Monoclinic La2Bi4O9 from first principles

The starting structure is a calculated one from the Alexandria database (agm003216761).

The geometry is from r2SCAN (VASP, 520 eV cutoff) under symmetry constraints. Single-point runs followed with the hybrid HSE06 (VASP).

Computing times, on virtual CPUs of a shared Intel Xeon server
Method | k-points | One run
r2SCAN (VASP) | 6×4×6 | not given
TASK (VASP) | 6×4×6 | not given
MS2 (GPAW) | 6×4×6 | 75 min on 8 CPUs
CAM-B3LYP (VASP) | 3×2×3 | not given
HSE06 (VASP) | 3×2×3 | not given
One run is the wall time to compute the 15-atom cell from scratch, at fixed geometry with those k-points, plus any analysis of its bands, orbitals and charges, which differs between methods.

A machine-learned potential finds that this structure, once disturbed, distorts and gains at least 24 meV per atom. Spin-orbit coupling is left out of the properties listed below, though the crystal holds Bi. Optical values are for the mean permittivity over polarisations, from direct transitions, broadened by 0.1 eV or more, and lack excitons, local fields and phonons. They have a k-mesh of their own (8×6×8), which can leave them a few per cent off. For HSE06 they come from the transitions of r2SCAN, all moved by the difference between the direct gaps, which can jump by a few tenths of an eV where that gap changes its k-point or its bands. The onset of absorption is not the band gap. In tests on known crystals, it was typically 23% too low in PBEsol and 8% too low in r2SCAN, but 9% too high with the hybrid HSE06.

data_La2Bi4O9
_symmetry_space_group_name_H-M 'C2'
_symmetry_Int_Tables_number 5
_cell_length_a 18.247
_cell_length_b 4.035
_cell_length_c 6.924
_cell_angle_alpha 90
_cell_angle_beta 97.76
_cell_angle_gamma 90
loop_
_atom_site_label
_atom_site_fract_x
_atom_site_fract_y
_atom_site_fract_z
O1 0 0.9331 0
O2 0.3978 0.4526 0.3182
O3 0.1066 0.5092 0.2085
O4 0.3039 0 0.09
O5 0.2016 0.0066 0.3871
La1 0.2436 0.0005 0.7506
Bi1 0.4227 0.0318 0.1274
Bi2 0.0851 0.9988 0.3447

Property | Method and value
Band gap (eV) | r2SCAN gives 1.92, HSE06 gives 2.51
Formation energy (eV/atom) | r2SCAN gives −2.133
Volume per atom (Å³) | r2SCAN gives 16.84
Onset of strong absorption (10 per μm), in eV | r2SCAN gives 3.06, HSE06 gives 3.58

In r2SCAN the gap is indirect; the valence edge is mainly O p; the conduction edge is mainly O p and Bi p. CAM-B3LYP typically makes a semiconductor's gap 2.5 eV too wide. The hybrid CAM-B3LYP in the program VASP disagrees on the band gap, giving 5.66 eV.

At 0 K, the machine-learned potential SevenNet-l3i5+D3(BJ) finds it unstable, with imaginary vibration in a supercell of 60 atoms (down to 96i cm⁻¹).